Relaxed structures: Nb2WMo4

In Nb2WMo4, one Mo atom in 16 (next to 4 Mo and 4 Nb) was replaced by V, Cr or Mn. All runs used one cell of 28 atoms, in which the atoms and the lattice relaxed.

Nb2WMo4 (R3m), relaxed in PBEsol:
{"group": "R3m", "cell": {"a": 4.482, "c": 19.219}, "sites": [["Mo", "3a", 0, 0, 0], ["Mo", "3a", 0, 0, 0.1437], ["Mo", "3a", 0, 0, 0.2853], ["Mo", "3a", 0, 0, 0.7144], ["Nb", "3a", 0, 0, 0.4274], ["Nb", "3a", 0, 0, 0.5732], ["W", "3a", 0, 0, 0.856]]}

V substituting for Mo (next to 4 Mo and 4 Nb) in Nb2WMo4 (R3m), 1 in 16, relaxed in r2SCAN:
{"group": "R3m", "cell": {"a": 9.006, "c": 19.341}, "sites": [["Mo", "3a", 0, 0, 0.2144], ["Mo", "3a", 0, 0, 0.5003], ["Mo", "3a", 0, 0, 0.6443], ["Mo", "9b", 0.0004, 0.5002, 0.6439], ["Mo", "9b", 0.001, 0.5005, 0.4998], ["Mo", "9b", 0.1668, 0.3336, 0.1185], ["Mo", "9b", 0.1673, 0.3346, 0.5475], ["Nb", "3a", 0, 0, 0.0732], ["Nb", "3a", 0, 0, 0.9269], ["Nb", "9b", 0.0001, 0.5001, 0.9275], ["Nb", "9b", 0.1671, 0.3341, 0.4068], ["V", "3a", 0, 0, 0.7848], ["W", "3a", 0, 0, 0.3557], ["W", "9b", 0.0013, 0.5007, 0.3561]]}

V substituting for Mo (next to 4 Mo and 4 Nb) in Nb2WMo4 (R3m), 1 in 16, relaxed in PBEsol:
{"group": "R3m", "cell": {"a": 8.949, "c": 19.191}, "sites": [["Mo", "3a", 0, 0, 0.2144], ["Mo", "3a", 0, 0, 0.5004], ["Mo", "3a", 0, 0, 0.6442], ["Mo", "9b", 0.0004, 0.5002, 0.6437], ["Mo", "9b", 0.001, 0.5005, 0.4999], ["Mo", "9b", 0.1668, 0.3336, 0.1186], ["Mo", "9b", 0.1673, 0.3345, 0.5475], ["Nb", "3a", 0, 0, 0.073], ["Nb", "3a", 0, 0, 0.9268], ["Nb", "9b", 0.0001, 0.5, 0.9275], ["Nb", "9b", 0.1671, 0.3342, 0.4067], ["V", "3a", 0, 0, 0.7849], ["W", "3a", 0, 0, 0.356], ["W", "9b", 0.0012, 0.5006, 0.3563]]}

Cr substituting for Mo (next to 4 Mo and 4 Nb) in Nb2WMo4 (R3m), 1 in 16, relaxed in r2SCAN:
{"group": "R3m", "cell": {"a": 9.0, "c": 19.312}, "sites": [["Cr", "3a", 0, 0, 0.7851], ["Mo", "3a", 0, 0, 0.2146], ["Mo", "3a", 0, 0, 0.4995], ["Mo", "3a", 0, 0, 0.6447], ["Mo", "9b", 0.0002, 0.5001, 0.6441], ["Mo", "9b", 0.0024, 0.5012, 0.4997], ["Mo", "9b", 0.1668, 0.3335, 0.1186], ["Mo", "9b", 0.1673, 0.3347, 0.5475], ["Nb", "3a", 0, 0, 0.0734], ["Nb", "3a", 0, 0, 0.9261], ["Nb", "9b", 0.1668, 0.3336, 0.2607], ["Nb", "9b", 0.1685, 0.3369, 0.407], ["W", "3a", 0, 0, 0.3557], ["W", "9b", 0.0008, 0.5004, 0.3561]]}

Cr substituting for Mo (next to 4 Mo and 4 Nb) in Nb2WMo4 (R3m), 1 in 16, relaxed in PBEsol:
{"group": "R3m", "cell": {"a": 8.941, "c": 19.168}, "sites": [["Cr", "3a", 0, 0, 0.7851], ["Mo", "3a", 0, 0, 0.2145], ["Mo", "3a", 0, 0, 0.4998], ["Mo", "3a", 0, 0, 0.6445], ["Mo", "9b", 0.0002, 0.5001, 0.6438], ["Mo", "9b", 0.0023, 0.5011, 0.4998], ["Mo", "9b", 0.1667, 0.3335, 0.1186], ["Mo", "9b", 0.1673, 0.3346, 0.5474], ["Nb", "3a", 0, 0, 0.0732], ["Nb", "3a", 0, 0, 0.9261], ["Nb", "9b", 0.1668, 0.3336, 0.2607], ["Nb", "9b", 0.1684, 0.3367, 0.4069], ["W", "3a", 0, 0, 0.356], ["W", "9b", 0.0008, 0.5004, 0.3563]]}

Mn substituting for Mo (next to 4 Mo and 4 Nb) in Nb2WMo4 (R3m), 1 in 16, relaxed in r2SCAN:
{"group": "R3m", "cell": {"a": 9.0, "c": 19.279}, "sites": [["Mn", "3a", 0, 0, 0.7854], ["Mo", "3a", 0, 0, 0.2145], ["Mo", "3a", 0, 0, 0.499], ["Mo", "3a", 0, 0, 0.6444], ["Mo", "9b", 0.0018, 0.5009, 0.4999], ["Mo", "9b", 0.1667, 0.3334, 0.9775], ["Mo", "9b", 0.1667, 0.3335, 0.1186], ["Mo", "9b", 0.1675, 0.3351, 0.5473], ["Nb", "3a", 0, 0, 0.0735], ["Nb", "3a", 0, 0, 0.9256], ["Nb", "9b", 0.1671, 0.3341, 0.2607], ["Nb", "9b", 0.1693, 0.3386, 0.407], ["W", "3a", 0, 0, 0.3558], ["W", "9b", 0.0006, 0.5003, 0.3561]]}

Mn substituting for Mo (next to 4 Mo and 4 Nb) in Nb2WMo4 (R3m), 1 in 16, relaxed in PBEsol:
{"group": "R3m", "cell": {"a": 8.939, "c": 19.147}, "sites": [["Mn", "3a", 0, 0, 0.7854], ["Mo", "3a", 0, 0, 0.2145], ["Mo", "3a", 0, 0, 0.4993], ["Mo", "3a", 0, 0, 0.6442], ["Mo", "9b", 0, 0.5, 0.6439], ["Mo", "9b", 0.0018, 0.5009, 0.5], ["Mo", "9b", 0.1667, 0.3334, 0.1187], ["Mo", "9b", 0.1675, 0.335, 0.5473], ["Nb", "3a", 0, 0, 0.0733], ["Nb", "3a", 0, 0, 0.9257], ["Nb", "9b", 0.167, 0.334, 0.2607], ["Nb", "9b", 0.1691, 0.3382, 0.4069], ["W", "3a", 0, 0, 0.356], ["W", "9b", 0.0007, 0.5003, 0.3563]]}
